Relaxed structures: W3MoS8

One point defect at a time was put into W3MoS8: S vacancy (site 2 of 4); S-on-W antisite (site 2 of 2). The perfect cell has 24 atoms. Its lattice was held, and the atoms relaxed.

A neutral S-on-W antisite (site 2 of 2) in W3MoS8 (Imm2), 24-atom cell, relaxed in PBE+D3(BJ) (VASP):
24
Lattice="-6.3052 0 0 -3.1526 0 5.4609 1.5763 12.113 2.7304" pbc="T T T"
S -4.707 1.562 0.897
S -1.525 1.564 0.93
Mo -6.269 0 1.805
S -3.126 4.479 1.806
S 0.022 4.479 1.806
S -3.129 7.634 1.802
S 0.026 7.629 1.804
Mo -3.11 0 1.854
S -6.297 1.574 3.586
S -3.117 1.551 3.625
W -6.282 6.056 3.625
W -3.126 6.059 3.624
S -3.131 10.551 3.628
S 0.052 10.549 3.66
W -7.894 0 4.494
S -4.703 4.484 4.534
S -1.552 4.479 4.533
S -4.706 7.634 4.536
S -1.55 7.634 4.536
S -5.327 0 4.908
S -4.721 10.539 6.316
W -7.855 6.054 6.354
W -4.706 6.057 6.356
S -1.54 10.562 6.356
